Relaxed structures: Sn2HgSe3

In Sn2HgSe3, one Se atom in 12 (4-fold site) was replaced by As or Te. All runs used one cell of 24 atoms, in which the atoms and the lattice relaxed.

Sn2HgSe3 (C2/c), relaxed in MS1 (VASP):
{"group": "C2/c", "cell": {"a": 6.38, "b": 14.77, "c": 16.856, "beta": 91.34}, "sites": [["Hg", "8f", 0.1871, 0.0394, 0.6551], ["Se", "4e", 0, 0.0592, 0.25], ["Se", "4e", 0, 0.3392, 0.25], ["Se", "8f", 0.1864, 0.3808, 0.4654], ["Se", "8f", 0.2456, 0.3125, 0.9034], ["Sn", "8f", 0.153, 0.2177, 0.3609], ["Sn", "8f", 0.2442, 0.3694, 0.0592]]}

Sn2HgSe3 (C2/c), relaxed in WC (SIESTA):
{"group": "C2/c", "cell": {"a": 6.043, "b": 13.872, "c": 16.61, "beta": 98.53}, "sites": [["Hg", "8f", 0.2148, 0.0173, 0.1512], ["Se", "4e", 0, 0.0726, 0.75], ["Se", "4e", 0, 0.3638, 0.75], ["Se", "8f", 0.2137, 0.3993, 0.9828], ["Se", "8f", 0.2198, 0.314, 0.3963], ["Sn", "8f", 0.1704, 0.2206, 0.8673], ["Sn", "8f", 0.243, 0.114, 0.4461]]}

As substituting for Se (4-fold site) in Sn2HgSe3 (C2/c), 1 in 12, relaxed in PBEsol (VASP):
24
Lattice="-5.9635 0 0.2581 -2.9817 6.9337 0.1291 2.379 0 -17.2202" pbc="T T T"
Se -1.896 1.462 -16.479
Sn 1.22 1.546 -16.354
Sn -1.783 3.939 -15.243
Se -4.645 4.198 -15.09
Hg 0.283 0.786 -13.364
As -1.197 2.727 -12.786
Se -1.197 5.729 -12.786
Hg -2.678 0.786 -12.208
Sn -0.612 3.939 -10.329
Se -3.713 4.198 -10.224
Sn -3.615 1.546 -9.219
Se -0.499 1.462 -9.093
Sn -3.538 5.27 -7.729
Se -6.615 5.535 -7.67
Se -3.423 2.616 -6.756
Sn -6.217 2.847 -6.343
Hg -6.864 6.365 -5.113
Se -5.369 1.11 -4.047
Se -5.369 4.507 -4.047
Hg -3.874 6.365 -2.981
Sn -4.521 2.847 -1.751
Se -1.351 2.616 -1.596
Sn -7.2 5.27 -0.365
Se -4.123 5.535 -0.424

Te substituting for Se (4-fold site) in Sn2HgSe3 (C2/c), 1 in 12, relaxed in PBEsol (VASP):
24
Lattice="-6.1086 0 -0.034 -3.0543 7.0546 -0.017 1.6518 0 -16.6645" pbc="T T T"
Se -2.884 1.51 -16.335
Sn -0.094 1.661 -15.917
Se -6.119 4.36 -15.081
Sn -2.711 3.999 -14.586
Hg -3.55 0.318 -14.158
Te -1.815 2.028 -12.515
Se -1.815 5.95 -12.515
Hg -0.081 0.318 -10.872
Sn -0.92 3.999 -10.445
Se -3.62 4.36 -9.984
Sn -3.537 1.661 -9.114
Se -0.747 1.51 -8.696
Se -6.499 5.614 -7.943
Sn -3.739 5.387 -7.468
Se -3.675 2.709 -6.583
Sn -6.386 3.106 -6.182
Hg -7.283 6.68 -5.734
Se -5.696 1.03 -4.2
Se -5.696 4.956 -4.2
Hg -4.108 6.68 -2.667
Sn -5.006 3.106 -2.218
Se -1.608 2.709 -1.784
Sn -7.653 5.387 -0.932
Se -4.892 5.614 -0.458

Te substituting for Se (4-fold site) in Sn2HgSe3 (C2/c), 1 in 12, relaxed in WC (SIESTA):
24
Lattice="-6.0325 0 0.0692 -3.0163 7.0023 0.0346 1.9119 0 -16.5051" pbc="T T T"
Se -2.547 1.451 -16.223
Sn 0.222 1.602 -15.649
Se -5.758 4.376 -14.802
Sn -2.505 3.947 -14.313
Hg -3.229 0.176 -14.067
Te -1.582 1.817 -12.344
Se -1.582 5.904 -12.344
Hg 0.064 0.176 -10.622
Sn -0.659 3.947 -10.375
Se -3.439 4.376 -9.817
Sn -3.387 1.602 -9.039
Se -0.618 1.451 -8.465
Se -6.309 5.607 -7.862
Sn -3.573 5.386 -7.224
Se -3.525 2.631 -6.431
Sn -6.326 3.114 -5.949
Hg -7.082 6.772 -5.669
Se -5.555 1.048 -4.057
Se -5.555 5.135 -4.057
Hg -4.028 6.772 -2.445
Sn -4.783 3.114 -2.165
Se -1.552 2.631 -1.752
Sn -7.536 5.386 -0.89
Se -4.8 5.607 -0.253
